Relaxed structures: ZrSi

The amount of Cd in ZrSi was varied, by putting it in place of one Zr atom in cells of 24, 16 and 8 atoms. In each cell the atoms and the lattice relaxed.

ZrSi (Cmcm), relaxed in vdW-DF2 (VASP):
{"group": "Cmcm", "cell": {"a": 3.861, "b": 10.109, "c": 3.817}, "sites": [["Si", "4c", 0, 0.4197, 0.75], ["Zr", "4c", 0, 0.1449, 0.75]]}

ZrSi (Cmcm), relaxed in HSEsol (our DFT code):
{"group": "Cmcm", "cell": {"a": 3.731, "b": 9.865, "c": 3.725}, "sites": [["Si", "4c", 0, 0.4212, 0.75], ["Zr", "4c", 0, 0.1455, 0.75]]}

Cd substituting for Zr in ZrSi (Cmcm), 8.33% Cd, relaxed in r2SCAN (our DFT code):
{"group": "Imm2", "cell": {"a": 7.524, "b": 11.384, "c": 9.946}, "sites": [["Cd", "2a", 0, 0, 0.7898], ["Si", "2a", 0, 0, 0.0582], ["Si", "2b", 0, 0.5, 0.545], ["Si", "4c", 0.248, 0.5, 0.7045], ["Si", "4d", 0, 0.1696, 0.5421], ["Si", "4d", 0, 0.3316, 0.0448], ["Si", "8e", 0.2491, 0.331, 0.2], ["Zr", "2b", 0, 0.5, 0.2659], ["Zr", "4c", 0.2498, 0, 0.483], ["Zr", "4d", 0, 0.1657, 0.2681], ["Zr", "4d", 0, 0.336, 0.7696], ["Zr", "8e", 0.2495, 0.334, 0.4792]]}

Cd substituting for Zr in ZrSi (Cmcm), 8.33% Cd, relaxed in PBEsol (our DFT code):
{"group": "Imm2", "cell": {"a": 7.488, "b": 11.261, "c": 9.881}, "sites": [["Cd", "2b", 0, 0.5, 0.4615], ["Si", "2a", 0, 0, 0.7055], ["Si", "2b", 0, 0.5, 0.1931], ["Si", "4c", 0.2481, 0, 0.545], ["Si", "4d", 0, 0.1682, 0.2055], ["Si", "4d", 0, 0.3303, 0.7085], ["Si", "8e", 0.2493, 0.1688, 0.0491], ["Zr", "2a", 0, 0, 0.9838], ["Zr", "4c", 0.2496, 0.5, 0.7673], ["Zr", "4d", 0, 0.1641, 0.4802], ["Zr", "4d", 0, 0.3342, 0.9817], ["Zr", "8e", 0.2496, 0.1661, 0.7708]]}

Cd substituting for Zr in ZrSi (Cmcm), 8.33% Cd, relaxed in vdW-DF2 (VASP):
{"group": "Imm2", "cell": {"a": 7.655, "b": 11.686, "c": 10.118}, "sites": [["Cd", "2a", 0, 0, 0.7927], ["Si", "2a", 0, 0, 0.0604], ["Si", "2b", 0, 0.5, 0.5419], ["Si", "4c", 0.2474, 0.5, 0.708], ["Si", "4d", 0, 0.17, 0.5389], ["Si", "4d", 0, 0.3314, 0.0415], ["Si", "8e", 0.2483, 0.3305, 0.2013], ["Zr", "2b", 0, 0.5, 0.2644], ["Zr", "4c", 0.2496, 0, 0.4844], ["Zr", "4d", 0, 0.1655, 0.2673], ["Zr", "4d", 0, 0.3365, 0.7685], ["Zr", "8e", 0.2491, 0.334, 0.4796]]}

Cd substituting for Zr in ZrSi (Cmcm), 8.33% Cd, relaxed in r2SCAN+SOC (our DFT code):
{"group": "Imm2", "cell": {"a": 7.524, "b": 11.385, "c": 9.944}, "sites": [["Cd", "2a", 0, 0, 0.7898], ["Si", "2a", 0, 0, 0.0581], ["Si", "2b", 0, 0.5, 0.5449], ["Si", "4c", 0.248, 0.5, 0.7045], ["Si", "4d", 0, 0.1697, 0.5421], ["Si", "4d", 0, 0.3316, 0.0447], ["Si", "8e", 0.2491, 0.331, 0.2], ["Zr", "2b", 0, 0.5, 0.2658], ["Zr", "4c", 0.2498, 0, 0.4831], ["Zr", "4d", 0, 0.1657, 0.2681], ["Zr", "4d", 0, 0.336, 0.7696], ["Zr", "8e", 0.2495, 0.334, 0.4793]]}

Cd substituting for Zr in ZrSi (Cmcm), 8.33% Cd, relaxed in HSEsol (our DFT code):
{"group": "Imm2", "cell": {"a": 7.464, "b": 11.257, "c": 9.862}, "sites": [["Cd", "2b", 0, 0.5, 0.4623], ["Si", "2a", 0, 0, 0.7055], ["Si", "2b", 0, 0.5, 0.1924], ["Si", "4c", 0.248, 0, 0.5451], ["Si", "4d", 0, 0.1683, 0.2056], ["Si", "4d", 0, 0.3302, 0.7083], ["Si", "8e", 0.2489, 0.1692, 0.0494], ["Zr", "2a", 0, 0, 0.9838], ["Zr", "4c", 0.2498, 0.5, 0.7671], ["Zr", "4d", 0, 0.1639, 0.4798], ["Zr", "4d", 0, 0.3345, 0.9815], ["Zr", "8e", 0.2496, 0.1662, 0.7709]]}

Cd substituting for Zr in ZrSi (Cmcm), 8.33% Cd, relaxed in HSE06 (our DFT code):
{"group": "Imm2", "cell": {"a": 7.501, "b": 11.347, "c": 9.916}, "sites": [["Cd", "2a", 0, 0, 0.7875], ["Si", "2a", 0, 0, 0.058], ["Si", "2b", 0, 0.5, 0.5445], ["Si", "4c", 0.2479, 0.5, 0.7052], ["Si", "4d", 0, 0.1698, 0.5416], ["Si", "4d", 0, 0.3316, 0.0442], ["Si", "8e", 0.2486, 0.3305, 0.2005], ["Zr", "2b", 0, 0.5, 0.2661], ["Zr", "4c", 0.2498, 0, 0.4832], ["Zr", "4d", 0, 0.1653, 0.2684], ["Zr", "4d", 0, 0.3362, 0.7701], ["Zr", "8e", 0.2495, 0.3338, 0.4791]]}

Cd substituting for Zr in ZrSi (Cmcm), 12.5% Cd, relaxed in r2SCAN (our DFT code):
16
Lattice="1.9127 -4.9838 3.7461 1.9127 4.9838 3.7461 -7.6357 0 -0.0076" pbc="T T T"
Si -1.908 -0.825 0.934
Si -5.726 -0.66 0.93
Zr 0.003 -1.461 2.799
Zr -3.816 -1.421 2.825
Si -1.889 0.725 2.806
Si -5.738 0.783 2.823
Zr -1.906 3.523 2.815
Zr -5.723 3.563 2.781
Zr 1.898 -3.58 4.643
Zr -1.888 -3.58 4.718
Si -1.876 -0.842 4.679
Si 1.886 -0.842 4.681
Zr 0.005 1.439 4.68
Cd -3.813 1.671 4.676
Si -1.888 0.783 6.53
Si 1.899 0.725 6.554

Cd substituting for Zr in ZrSi (Cmcm), 12.5% Cd, relaxed in PBEsol (our DFT code):
16
Lattice="1.8904 -4.9511 3.7291 1.8904 4.9511 3.7291 -7.5458 0 -0.008" pbc="T T T"
Si -1.885 -0.821 0.93
Si -5.658 -0.667 0.926
Zr 0.005 -1.451 2.787
Zr -3.771 -1.415 2.813
Si -1.869 0.73 2.794
Si -5.667 0.784 2.81
Zr -5.656 3.536 2.768
Zr -1.885 3.501 2.802
Zr 1.877 -3.553 4.629
Zr -1.867 -3.553 4.689
Si -1.853 -0.84 4.657
Si 1.862 -0.84 4.661
Zr 0.005 1.431 4.659
Cd -3.768 1.646 4.655
Si 1.879 0.73 6.523
Si -1.869 0.784 6.5

Cd substituting for Zr in ZrSi (Cmcm), 12.5% Cd, relaxed in vdW-DF2 (VASP):
16
Lattice="1.9726 -5.0718 3.8082 1.9726 5.0718 3.8082 -7.8672 0 -0.0116" pbc="T T T"
Si -1.965 -0.88 0.948
Si -5.899 -0.65 0.943
Zr -0.001 -1.485 2.846
Si -1.932 0.748 2.849
Zr -5.9 3.644 2.814
Zr -3.925 -1.428 2.88
Si -5.92 0.829 2.867
Zr -1.957 3.587 2.859
Zr 1.948 -3.662 4.705
Zr -1.934 -3.662 4.808
Si -1.927 -0.9 4.759
Si 1.941 -0.9 4.755
Zr 0.007 1.446 4.757
Cd -3.926 1.735 4.751
Si -1.933 0.829 6.635
Si 1.947 0.748 6.664

Cd substituting for Zr in ZrSi (Cmcm), 12.5% Cd, relaxed in r2SCAN+SOC (our DFT code):
16
Lattice="1.9129 -4.9827 3.7458 1.9129 4.9827 3.7458 -7.6366 0 -0.0075" pbc="T T T"
Si -1.908 -0.825 0.934
Si -5.727 -0.661 0.93
Zr 0.003 -1.46 2.799
Zr -3.816 -1.42 2.826
Si -1.889 0.726 2.806
Si -5.739 0.783 2.822
Zr -1.906 3.522 2.815
Zr -5.724 3.562 2.781
Zr 1.898 -3.58 4.642
Zr -1.889 -3.58 4.718
Si -1.876 -0.842 4.679
Si 1.886 -0.842 4.681
Zr 0.005 1.438 4.68
Cd -3.814 1.669 4.676
Si -1.888 0.783 6.53
Si 1.898 0.726 6.554

Cd substituting for Zr in ZrSi (Cmcm), 12.5% Cd, relaxed in HSEsol (our DFT code):
16
Lattice="1.8916 -4.9424 3.7146 1.8916 4.9424 3.7146 -7.5499 0 -0.0083" pbc="T T T"
Si -1.886 -0.822 0.926
Si -5.661 -0.662 0.922
Zr -3.773 -1.411 2.8
Zr 0.004 -1.449 2.777
Si -1.866 0.725 2.781
Si -5.675 0.783 2.796
Zr -5.658 3.531 2.759
Zr -1.885 3.494 2.79
Zr 1.877 -3.545 4.603
Si -1.854 -0.838 4.64
Si 1.864 -0.838 4.641
Zr 0.005 1.433 4.641
Cd -3.77 1.636 4.636
Zr -1.867 -3.545 4.678
Si 1.877 0.725 6.5
Si -1.865 0.783 6.477

Cd substituting for Zr in ZrSi (Cmcm), 12.5% Cd, relaxed in HSE06 (our DFT code):
16
Lattice="1.9086 -4.9686 3.733 1.9086 4.9686 3.733 -7.6172 0 -0.0086" pbc="T T T"
Si -1.903 -0.829 0.931
Si -5.712 -0.661 0.926
Zr 0.002 -1.456 2.791
Zr -3.806 -1.415 2.815
Si -1.88 0.728 2.794
Si -5.729 0.789 2.809
Zr -1.9 3.513 2.803
Zr -5.709 3.554 2.771
Zr 1.893 -3.566 4.621
Zr -1.883 -3.566 4.706
Si -1.869 -0.845 4.664
Si 1.88 -0.845 4.663
Zr 0.005 1.44 4.664
Cd -3.803 1.642 4.659
Si 1.89 0.728 6.533
Si -1.878 0.789 6.51

Cd substituting for Zr in ZrSi (Cmcm), 25% Cd, relaxed in r2SCAN (our DFT code) (doubtful: the result may have an error that comes from the set-up or the analysis):
8
Lattice="-1.8802 4.9306 0 3.9514 0.0725 -3.6819 -3.9514 -0.0725 -3.6819" pbc="T T T"
Cd 0.241 1.666 -6.443
Si -1.926 0.712 -4.734
Zr -1.924 3.507 -4.653
Si 2.025 0.785 -4.471
Zr -0.087 1.332 -2.761
Si -0.011 4.007 -2.761
Si -3.914 4.206 -2.761
Zr -1.924 3.507 -0.87

Cd substituting for Zr in ZrSi (Cmcm), 25% Cd, relaxed in PBEsol (our DFT code) (doubtful: the result may have an error that comes from the set-up or the analysis):
8
Lattice="-1.8469 4.8979 0 3.917 0.0856 -3.6466 -3.917 -0.0856 -3.6466" pbc="T T T"
Cd 0.25 1.651 -6.382
Si -1.901 0.717 -4.709
Zr -1.896 3.48 -4.619
Si 2.016 0.802 -4.408
Zr -0.095 1.322 -2.735
Si -0.013 3.974 -2.735
Si -3.854 4.167 -2.735
Zr -1.896 3.48 -0.851

Cd substituting for Zr in ZrSi (Cmcm), 25% Cd, relaxed in vdW-DF2 (VASP) (doubtful: the result may have an error that comes from the set-up or the analysis):
8
Lattice="-1.8875 5.0515 0 4.0463 0.1047 -3.761 -4.0463 -0.1047 -3.761" pbc="T T T"
Cd 0.281 1.777 -6.582
Si -1.947 0.726 -4.868
Zr -1.946 3.58 -4.748
Si 2.1 0.831 -4.534
Zr -0.101 1.329 -2.821
Si 0.019 4.062 -2.821
Si -4.01 4.321 -2.821
Zr -1.946 3.58 -0.893

Cd substituting for Zr in ZrSi (Cmcm), 25% Cd, relaxed in r2SCAN+SOC (our DFT code) (doubtful: the result may have an error that comes from the set-up or the analysis):
8
Lattice="-1.8785 4.9302 0 3.9511 0.0738 -3.6811 -3.9511 -0.0738 -3.6811" pbc="T T T"
Cd 0.243 1.667 -6.442
Si -1.926 0.712 -4.734
Zr -1.923 3.506 -4.653
Si 2.025 0.786 -4.469
Zr -0.088 1.332 -2.761
Si -0.011 4.007 -2.761
Si -3.912 4.205 -2.761
Zr -1.923 3.506 -0.869

Cd substituting for Zr in ZrSi (Cmcm), 25% Cd, relaxed in HSEsol (our DFT code) (doubtful: the result may have an error that comes from the set-up or the analysis):
8
Lattice="-1.8527 4.8873 0 3.9218 0.0826 -3.6349 -3.9218 -0.0826 -3.6349" pbc="T T T"
Cd 0.249 1.641 -6.361
Si -1.905 0.712 -4.685
Zr -1.902 3.475 -4.599
Si 2.017 0.795 -4.402
Zr -0.092 1.326 -2.726
Si -0.011 3.969 -2.726
Si -3.865 4.157 -2.726
Zr -1.902 3.475 -0.853

Cd substituting for Zr in ZrSi (Cmcm), 25% Cd, relaxed in HSE06 (our DFT code) (doubtful: the result may have an error that comes from the set-up or the analysis):
8
Lattice="-1.8728 4.9176 0 3.952 0.0785 -3.659 -3.952 -0.0785 -3.659" pbc="T T T"
Cd 0.237 1.649 -6.403
Si -1.921 0.716 -4.711
Zr -1.92 3.499 -4.627
Si 2.031 0.794 -4.437
Zr -0.088 1.333 -2.744
Si -0.01 3.993 -2.744
Si -3.901 4.187 -2.744
Zr -1.92 3.499 -0.862
